Relaxed structures: ZnTe

One point defect at a time was put into ZnTe: Zn vacancy; Te vacancy. The perfect cell has 28 atoms. Its lattice was held, and the atoms relaxed.

ZnTe (R-3m), relaxed in r2SCAN+D3(BJ) (our DFT code):
{"group": "R-3m", "cell": {"a": 4.275, "c": 21.122}, "sites": [["Te", "6c", 0, 0, 0.2548], ["Zn", "6c", 0, 0, 0.1231]]}

ZnTe (R-3m), relaxed in rVV10 (our DFT code):
{"group": "R-3m", "cell": {"a": 4.357, "c": 21.043}, "sites": [["Te", "6c", 0, 0, 0.2575], ["Zn", "6c", 0, 0, 0.1211]]}

ZnTe (R-3m), relaxed in vdW-DF3-opt2 (Quantum ESPRESSO):
{"group": "R-3m", "cell": {"a": 4.289, "c": 20.741}, "sites": [["Te", "6c", 0, 0, 0.2579], ["Zn", "6c", 0, 0, 0.1227]]}

A neutral Te vacancy in ZnTe (R-3m), 28-atom cell, relaxed in r2SCAN+D3(BJ) (our DFT code):
{"group": "R3", "cell": {"a": 11.311, "c": 21.122}, "sites": [["Te", "3a", 0, 0, 0.2552], ["Te", "9b", 0.0439, 0.2243, 0.9212], ["Te", "9b", 0.0557, 0.2468, 0.413], ["Te", "9b", 0.1433, 0.7224, 0.7478], ["Te", "9b", 0.1444, 0.7158, 0.2546], ["Zn", "3a", 0, 0, 0.1242], ["Zn", "3a", 0, 0, 0.8503], ["Zn", "9b", 0.0415, 0.216, 0.791], ["Zn", "9b", 0.0494, 0.2431, 0.5453], ["Zn", "9b", 0.1444, 0.7202, 0.8799], ["Zn", "9b", 0.1458, 0.72, 0.1231]]}

A neutral Te vacancy in ZnTe (R-3m), 28-atom cell, relaxed in rVV10 (our DFT code):
{"group": "R3", "cell": {"a": 11.528, "c": 21.043}, "sites": [["Te", "3a", 0, 0, 0.2587], ["Te", "9b", 0.0437, 0.2225, 0.923], ["Te", "9b", 0.0539, 0.2451, 0.41], ["Te", "9b", 0.1431, 0.7207, 0.7452], ["Te", "9b", 0.1441, 0.715, 0.2576], ["Zn", "3a", 0, 0, 0.1234], ["Zn", "3a", 0, 0, 0.8438], ["Zn", "9b", 0.0426, 0.2208, 0.7888], ["Zn", "9b", 0.0484, 0.2432, 0.5479], ["Zn", "9b", 0.1447, 0.7205, 0.8827], ["Zn", "9b", 0.1452, 0.7186, 0.1219]]}

A neutral Te vacancy in ZnTe (R-3m), 28-atom cell, relaxed in vdW-DF3-opt2 (Quantum ESPRESSO):
{"group": "R3", "cell": {"a": 11.348, "c": 20.741}, "sites": [["Te", "3a", 0, 0, 0.259], ["Te", "9b", 0.0438, 0.2233, 0.9239], ["Te", "9b", 0.0549, 0.2463, 0.4097], ["Te", "9b", 0.1434, 0.7218, 0.745], ["Te", "9b", 0.1445, 0.7151, 0.2576], ["Zn", "3a", 0, 0, 0.1247], ["Zn", "3a", 0, 0, 0.8489], ["Zn", "9b", 0.0415, 0.2158, 0.7894], ["Zn", "9b", 0.0488, 0.2436, 0.5455], ["Zn", "9b", 0.1443, 0.7203, 0.8809], ["Zn", "9b", 0.1456, 0.7194, 0.1229]]}

A neutral Te vacancy in ZnTe (R-3m), 28-atom cell, relaxed in r2SCAN+rVV10 (our DFT code):
{"group": "R3", "cell": {"a": 11.316, "c": 21.144}, "sites": [["Te", "3a", 0, 0, 0.7447], ["Te", "9b", 0.0491, 0.811, 0.4121], ["Te", "9b", 0.0558, 0.81, 0.9189], ["Te", "9b", 0.1422, 0.4198, 0.2537], ["Te", "9b", 0.1528, 0.4422, 0.7454], ["Zn", "3a", 0, 0, 0.1494], ["Zn", "3a", 0, 0, 0.8756], ["Zn", "9b", 0.0534, 0.8125, 0.5435], ["Zn", "9b", 0.0536, 0.8111, 0.7869], ["Zn", "9b", 0.1397, 0.4236, 0.1216], ["Zn", "9b", 0.1588, 0.4507, 0.8755]]}

A neutral Te vacancy in ZnTe (R-3m), 28-atom cell, relaxed in HSE06+D3(BJ) (our DFT code):
{"group": "R3", "cell": {"a": 11.254, "c": 20.213}, "sites": [["Te", "3a", 0, 0, 0.2591], ["Te", "9b", 0.0445, 0.2256, 0.925], ["Te", "9b", 0.0564, 0.2481, 0.4089], ["Te", "9b", 0.1429, 0.7228, 0.7445], ["Te", "9b", 0.1453, 0.7151, 0.2583], ["Zn", "3a", 0, 0, 0.1226], ["Zn", "3a", 0, 0, 0.8567], ["Zn", "9b", 0.0408, 0.2102, 0.7874], ["Zn", "9b", 0.0493, 0.2435, 0.5461], ["Zn", "9b", 0.1434, 0.7191, 0.8817], ["Zn", "9b", 0.1467, 0.7204, 0.1211]]}
